Crystal record: Ni3Se5O (R3)

Ni3Se5O was built from NiO2 (P-3m1) by replacing 83.3% of the O by Se in an ordered pattern.

Method
We optimised the atoms and lattice with plane-wave rVV10 in our DFT code, keeping the symmetry. We then ran the hybrid HSE06 (our DFT code) and TASK (VASP) on the result. For comparison we relaxed it with r2SCAN+rVV10 (our DFT code).

Computing times, on virtual CPUs of a shared AMD EPYC server
Method | k-points | One run
rVV10 (our DFT code) | 8×8×8 | 1.8 min on 1 CPU
r2SCAN+rVV10 (our DFT code) | 8×8×8 | 1.7 min on 1 CPU
TASK (VASP) | 8×8×8 | not given
HSE06 (our DFT code) | 8×8×8 | 97 s on 16 CPUs
PBEsol+DMFT (w2dynamics) | 8×8×8 | not given
One run is the wall time to compute the 9-atom cell from scratch, at fixed geometry with those k-points, plus any analysis of its bands, orbitals and charges, which differs between methods. DMFT's k-points and times are for primitive cells, which can have fewer atoms, and one run covers its bands and all the iterations of its loop.

A machine-learned potential finds that this structure, once disturbed, distorts and gains at least 55 meV per atom. The properties listed below are for a state with no moment on Ni. HSE06 tends to make a metal's bands too wide and its moments too large, so a GGA is often nearer to measurement. TASK is a meta-GGA for band gaps, whose exchange depends strongly on the kinetic energy density, with LDA correlation. The density of states is a broadened average over interpolated bands, and can be 20% or more from the value at the Fermi level itself. The geometry comes from the rVV10 functional, which tends to make lattice constants too large, by up to about 3%.

Structure
data_Ni3Se5O
_symmetry_space_group_name_H-M 'R3'
_symmetry_Int_Tables_number 146
_cell_length_a 6.02
_cell_length_b 6.02
_cell_length_c 15.148
_cell_angle_alpha 90
_cell_angle_beta 90
_cell_angle_gamma 120
loop_
_atom_site_label
_atom_site_fract_x
_atom_site_fract_y
_atom_site_fract_z
Se1 0 0 0.4236
Se2 0 0 0.0868
O1 0 0 0.7234
Se3 0.338 0.0203 0.2514
Ni1 0.6635 0.0251 0.004

Properties
Property | rVV10 | HSE06 | r2SCAN+rVV10 | TASK
Formation energy (eV/atom) | −0.291 | n/a | −0.353 | n/a
Volume per atom (Å³) | 17.61 | n/a | 16.81 | n/a
Bulk modulus (GPa) | 57 | n/a | 56 | n/a
Density of states within 0.4 eV of E_F (states/eV per atom) | 0.55 | 0.31 | 0.44 | 0.47
Shear modulus (GPa) | 23 | n/a | 25 | n/a

It has no band gap in rVV10, and the states at the Fermi level are mainly Se p and Ni d. It has none in HSE06 either. Dynamical mean-field theory (PBEsol+DMFT in w2dynamics; U = 8.9 eV and J = 0.93 eV on Ni d; a static U of 8 eV on O p and 3 eV on Se p) describes the paramagnet at 600 K. Such results depend on U and J, and some true Mott insulators stay metals. The paramagnet is a Fermi liquid. It has a mass enhancement of 1.2 and no large unscreened d moment.

Stability
At 0 K, rVV10 finds no imaginary vibration at the zone centre.